Relaxed structures: SiC

In SiC, every Si atom was replaced by Ti, Zr, Sn or W. Each began in the structure of SiC, and the atoms and the lattice relaxed within its symmetry.

TiC (F-43m), relaxed in PBE (GPAW):
{"group": "F-43m", "cell": {"a": 4.729}, "sites": [["C", "4a", 0, 0, 0], ["Ti", "4d", 0.25, 0.25, 0.75]]}

ZrC (F-43m), relaxed in PBE (GPAW):
{"group": "F-43m", "cell": {"a": 5.081}, "sites": [["C", "4a", 0, 0, 0], ["Zr", "4c", 0.25, 0.25, 0.25]]}

WC (F-43m), unstable to distortion according to a learned potential, relaxed in PBE (GPAW):
{"group": "F-43m", "cell": {"a": 4.697}, "sites": [["C", "4a", 0, 0, 0], ["W", "4c", 0.25, 0.25, 0.25]]}
